Relaxed structures: TiSn2S3Se3

A uniaxial stress strained TiSn2S3Se3 along [11-20]. Positive strain is tensile. Indices refer to the conventional cell of the ordered crystal (R3). The atoms and the rest of the lattice relaxed, so that the only stress is the imposed one.

TiSn2S3Se3 (R3), relaxed in HSE06+D3 (VASP):
{"group": "R3", "cell": {"a": 6.37, "c": 18.517}, "sites": [["S", "9b", 0.0029, 0.6673, 0.9225], ["Se", "9b", 0.0005, 0.3071, 0.4142], ["Sn", "3a", 0, 0, 0.0037], ["Sn", "3a", 0, 0, 0.6699], ["Ti", "3a", 0, 0, 0.3164]]}

TiSn2S3Se3 (R3), relaxed in rev-vdW-DF2 (VASP):
{"group": "R3", "cell": {"a": 6.446, "c": 17.815}, "sites": [["S", "9b", 0.0014, 0.6718, 0.7484], ["Se", "9b", 0.0328, 0.3651, 0.2478], ["Sn", "3a", 0, 0, 0.3286], ["Sn", "3a", 0, 0, 0.9943], ["Ti", "3a", 0, 0, 0.6882]]}

TiSn2S3Se3 (R3), -2% uniaxial strain along [11-20], relaxed in HSE06+D3 (VASP):
9
Lattice="3.1133 -1.8507 6.191 -0.0079 3.7026 6.1961 -3.1292 -1.8507 6.2005" pbc="T T T"
Sn 0.011 0.003 0.066
Ti -0.023 0 5.888
Se 0.946 -1.705 7.697
Se -1.922 0.003 7.717
Se 0.951 1.704 7.697
S 2.073 -0.012 10.939
S -1.053 1.868 10.943
S -1.074 -1.853 10.952
Sn -0.004 -0.003 12.45

TiSn2S3Se3 (R3), -2% uniaxial strain along [11-20], relaxed in rev-vdW-DF2 (VASP):
9
Lattice="3.1472 -1.8744 5.9727 -0.0114 3.7467 5.9782 -3.17 -1.8744 5.9851" pbc="T T T"
Sn 0.013 0.002 0.097
Ti -0.027 -0.002 5.6
Se 0.928 -1.694 7.504
Se -1.916 0.004 7.529
Se 0.939 1.688 7.505
S -1.101 -1.881 10.499
S 2.103 -0.023 10.483
S -1.068 1.901 10.487
Sn -0.009 -0.004 12.039

TiSn2S3Se3 (R3), -2% uniaxial strain along [11-20], relaxed in r2SCAN+D3(BJ) (VASP):
9
Lattice="3.1242 -1.8595 6.0396 -0.0113 3.7193 6.0459 -3.1469 -1.8595 6.0521" pbc="T T T"
Sn 0.011 0.003 0.068
Ti -0.029 0 5.726
Se 0.949 -1.719 7.554
Se -1.94 0.002 7.576
Se 0.954 1.717 7.555
S -1.086 -1.863 10.648
S 2.08 -0.013 10.632
S -1.063 1.877 10.637
Sn -0.012 -0.003 12.153

TiSn2S3Se3 (R3), -1% uniaxial strain along [11-20], relaxed in HSE06+D3 (VASP):
9
Lattice="3.1502 -1.845 6.1804 -0.0029 3.689 6.1818 -3.156 -1.8449 6.1838" pbc="T T T"
Sn 0.006 0.002 0.067
Ti -0.01 0 5.871
Se 0.961 -1.699 7.682
Se -1.937 0.002 7.691
Se 0.966 1.697 7.682
S -1.074 -1.848 10.926
S 2.105 -0.013 10.921
S -1.053 1.86 10.922
Sn 0 -0.002 12.423

TiSn2S3Se3 (R3), -1% uniaxial strain along [11-20], relaxed in rev-vdW-DF2 (VASP):
9
Lattice="3.1879 -1.868 5.9566 -0.0029 3.7331 5.9573 -3.1937 -1.868 5.9598" pbc="T T T"
Sn 0.007 0.001 0.1
Ti -0.012 -0.001 5.576
Se 0.95 -1.689 7.482
Se -1.924 0.005 7.493
Se 0.961 1.682 7.483
S -1.096 -1.876 10.458
S 2.141 -0.022 10.451
S -1.063 1.893 10.452
Sn 0.001 -0.004 12

TiSn2S3Se3 (R3), -1% uniaxial strain along [11-20], relaxed in r2SCAN+D3(BJ) (VASP):
9
Lattice="3.1627 -1.8533 6.0274 -0.0049 3.7065 6.03 -3.1724 -1.8533 6.0327" pbc="T T T"
Sn 0.006 0.002 0.069
Ti -0.013 0 5.707
Se 0.966 -1.713 7.538
Se -1.954 0.003 7.548
Se 0.971 1.711 7.538
S -1.084 -1.857 10.617
S 2.114 -0.014 10.61
S -1.06 1.871 10.612
Sn -0.004 -0.002 12.122

TiSn2S3Se3 (R3), +1% uniaxial strain along [11-20], relaxed in HSE06+D3 (VASP):
9
Lattice="3.2172 -1.8329 6.1534 0.0004 3.6664 6.1533 -3.2164 -1.8329 6.1527" pbc="T T T"
Sn -0.007 -0.002 0.068
Ti 0.007 0 5.837
Se 0.986 -1.689 7.648
Se -1.975 0.003 7.64
Se 0.991 1.686 7.648
S -1.088 -1.836 10.874
S 2.159 -0.013 10.877
S -1.063 1.85 10.877
Sn -0.006 0.002 12.368

TiSn2S3Se3 (R3), +1% uniaxial strain along [11-20], relaxed in rev-vdW-DF2 (VASP):
9
Lattice="3.2563 -1.8538 5.918 0.001 3.7116 5.9187 -3.2542 -1.8538 5.9169" pbc="T T T"
Sn -0.007 -0.001 0.101
Ti 0.008 0.002 5.533
Se 0.978 -1.678 7.439
Se -1.959 0.008 7.43
Se 0.989 1.674 7.439
S -1.114 -1.861 10.381
S 2.195 -0.02 10.386
S -1.073 1.888 10.386
Sn -0.006 0.004 11.92

TiSn2S3Se3 (R3), +1% uniaxial strain along [11-20], relaxed in r2SCAN+D3(BJ) (VASP):
9
Lattice="3.2347 -1.8417 5.9985 0.0032 3.6837 5.9969 -3.2284 -1.8417 5.9951" pbc="T T T"
Sn -0.006 -0.002 0.071
Ti 0.01 0 5.669
Se 0.997 -1.703 7.501
Se -1.988 0.004 7.492
Se 1.002 1.7 7.501
S -1.09 -1.846 10.554
S 2.176 -0.015 10.559
S -1.063 1.861 10.558
Sn 0 0.002 12.056

TiSn2S3Se3 (R3), +2% uniaxial strain along [11-20], relaxed in HSE06+D3 (VASP):
9
Lattice="3.2475 -1.8274 6.1381 -0.0011 3.6566 6.1392 -3.2499 -1.8275 6.139" pbc="T T T"
Sn -0.014 -0.003 0.07
Ti 0.01 0.001 5.819
Se 0.996 -1.684 7.631
Se -1.997 0.003 7.616
Se 1 1.682 7.631
S -1.101 -1.83 10.849
S 2.181 -0.013 10.854
S -1.073 1.846 10.855
Sn -0.017 0.004 12.34

TiSn2S3Se3 (R3), +2% uniaxial strain along [11-20], relaxed in rev-vdW-DF2 (VASP):
9
Lattice="3.2884 -1.8471 5.8953 0.0009 3.7024 5.8974 -3.2866 -1.8471 5.8943" pbc="T T T"
Sn -0.015 -0.002 0.102
Ti 0.015 0.004 5.509
Se 0.99 -1.673 7.415
Se -1.979 0.01 7.397
Se 1.001 1.671 7.414
S -1.127 -1.853 10.339
S 2.221 -0.018 10.347
S -1.081 1.886 10.349
Sn -0.014 0.009 11.876

TiSn2S3Se3 (R3), +2% uniaxial strain along [11-20], relaxed in r2SCAN+D3(BJ) (VASP):
9
Lattice="3.2676 -1.8366 5.9808 0.004 3.6739 5.9789 -3.2595 -1.8366 5.9764" pbc="T T T"
Sn -0.012 -0.003 0.073
Ti 0.017 0.001 5.649
Se 1.009 -1.699 7.48
Se -2.009 0.004 7.464
Se 1.015 1.696 7.48
S -1.1 -1.841 10.521
S 2.202 -0.016 10.53
S -1.069 1.858 10.528
Sn -0.005 0.004 12.02

TiSn2S3Se3 (R3), +2% uniaxial strain along [11-20], other dimensions held, relaxed in HSE06+D3 (VASP):
9
Lattice="3.2487 -1.8388 6.1724 0 3.6777 6.1724 -3.2487 -1.8388 6.1724" pbc="T T T"
Sn -0.011 -0.002 0.07
Ti 0.008 0 5.851
Se -1.997 0.003 7.648
Se 0.997 -1.696 7.66
Se 1.001 1.693 7.66
S -1.099 -1.842 10.921
S 2.183 -0.015 10.925
S -1.071 1.856 10.926
Sn -0.011 0.002 12.408

TiSn2S3Se3 (R3), +2% uniaxial strain along [11-20], other dimensions held, relaxed in rev-vdW-DF2 (VASP):
9
Lattice="3.2875 -1.8608 5.9385 0 3.7216 5.9385 -3.2875 -1.8608 5.9385" pbc="T T T"
Sn -0.012 -0.002 0.101
Ti 0.01 0.001 5.549
Se -1.981 0.007 7.44
Se 0.989 -1.686 7.454
Se 0.999 1.68 7.453
S -1.129 -1.869 10.43
S 2.218 -0.025 10.435
S -1.082 1.892 10.436
Sn -0.013 0.002 11.963

TiSn2S3Se3 (R3), +2% uniaxial strain along [11-20], other dimensions held, relaxed in r2SCAN+D3(BJ) (VASP):
9
Lattice="3.2635 -1.8473 6.0141 0 3.6945 6.0141 -3.2635 -1.8473 6.0141" pbc="T T T"
Sn -0.01 -0.002 0.073
Ti 0.01 0 5.681
Se 1.006 -1.71 7.511
Se -2.013 0.004 7.5
Se 1.011 1.706 7.511
S -1.109 -1.851 10.596
S 2.193 -0.017 10.602
S -1.077 1.868 10.602
Sn -0.011 0.003 12.092
